Relaxed structures: Zr4C3N

Films of Zr4C3N with (11-20) faces were cut to different thicknesses. Each has the bulk's composition, and bare surfaces. Indices refer to the conventional cell of the ordered crystal (R-3m). On the cubic axes of the simpler crystal in which C and N aren't told apart, (11-20) is of the type {110}. The in-plane lattice was held at the bulk's, and all atoms relaxed.

Zr4C3N (R-3m), relaxed in PBE (VASP):
{"group": "R-3m", "cell": {"a": 3.316, "c": 32.421}, "sites": [["C", "3b", 0, 0, 0.5], ["C", "6c", 0, 0, 0.2517], ["N", "3a", 0, 0, 0], ["Zr", "6c", 0, 0, 0.1254], ["Zr", "6c", 0, 0, 0.3759]]}

The (11-20) surface of Zr4C3N (R-3m), 5.0 Å film, relaxed in PBE (VASP):
24
Lattice="10.9753 0 0 -1.0019 5.6554 0 0 0 16.316" pbc="T T F"
C 2.439 1.349 6.53
C 7.535 4.307 6.53
C 5.488 0 6.554
Zr 9.517 0.765 6.635
Zr 6.481 2.132 6.608
Zr 3.493 3.523 6.608
Zr 0.456 4.89 6.635
N -0.501 2.828 6.657
N 0 0 8.158
Zr 3.981 0.683 8.158
C 7.997 1.441 8.158
Zr 1.015 2.096 8.158
C 4.987 2.828 8.158
Zr 8.958 3.559 8.158
C 1.976 4.214 8.158
Zr 5.992 4.972 8.158
Zr 9.517 0.765 9.681
Zr 6.481 2.132 9.708
N -0.501 2.828 9.659
Zr 3.493 3.523 9.708
Zr 0.456 4.89 9.681
C 5.488 0 9.762
C 2.439 1.349 9.786
C 7.535 4.307 9.786

The (11-20) surface of Zr4C3N (R-3m), 6.6 Å film, relaxed in PBE (VASP):
32
Lattice="10.9753 0 0 -1.0019 5.6554 0 0 0 17.974" pbc="T T F"
C 5.488 0 6.626
C 2.41 1.357 6.602
Zr 6.467 2.105 6.625
Zr 3.506 3.55 6.625
C 7.563 4.298 6.602
Zr 9.493 0.711 6.661
N -0.501 2.828 6.73
Zr 0.481 4.944 6.661
N 0 0 8.049
C 7.997 1.421 8.043
Zr 1.012 2.113 8.044
C 4.987 2.828 8.041
Zr 8.962 3.542 8.044
C 1.976 4.235 8.043
Zr 3.985 0.7 8.064
Zr 5.988 4.955 8.064
C 5.488 0 9.933
Zr 9.463 0.714 9.93
C 2.477 1.407 9.931
Zr 6.489 2.128 9.91
N -0.501 2.828 9.925
Zr 3.484 3.528 9.91
C 7.496 4.248 9.931
Zr 0.511 4.941 9.93
N 0 0 11.244
Zr 4.007 0.722 11.349
Zr 0.982 2.116 11.314
C 4.987 2.828 11.348
Zr 8.992 3.539 11.314
Zr 5.966 4.933 11.349
C 8.064 1.47 11.372
C 1.91 4.185 11.372

The (11-20) surface of Zr4C3N (R-3m), 8.3 Å film, relaxed in PBE (VASP):
40
Lattice="10.9753 0 0 -1.0019 5.6554 0 0 0 19.632" pbc="T T F"
C 5.488 0 6.559
C 2.394 1.345 6.551
Zr 6.479 2.108 6.617
Zr 3.494 3.548 6.617
C 7.579 4.311 6.551
Zr 9.513 0.737 6.672
N -0.501 2.828 6.715
Zr 0.46 4.918 6.672
N 0 0 8.124
Zr 3.991 0.695 8.118
C 7.999 1.428 8.095
Zr 1.023 2.106 8.114
C 4.987 2.828 8.062
Zr 8.951 3.549 8.114
C 1.975 4.227 8.095
Zr 5.982 4.96 8.118
C 5.488 0 9.816
Zr 9.467 0.72 9.816
C 2.472 1.39 9.816
Zr 6.483 2.131 9.816
N -0.501 2.828 9.816
Zr 3.49 3.525 9.816
C 7.501 4.265 9.816
Zr 0.506 4.935 9.816
N 0 0 11.508
Zr 3.991 0.695 11.514
C 7.999 1.428 11.537
Zr 1.023 2.106 11.518
Zr 8.951 3.549 11.518
C 1.975 4.227 11.537
Zr 5.982 4.96 11.514
C 4.987 2.828 11.57
N -0.501 2.828 12.917
Zr 9.513 0.737 12.96
Zr 6.479 2.108 13.015
Zr 3.494 3.548 13.015
Zr 0.46 4.918 12.96
C 5.488 0 13.073
C 2.394 1.345 13.081
C 7.579 4.311 13.081
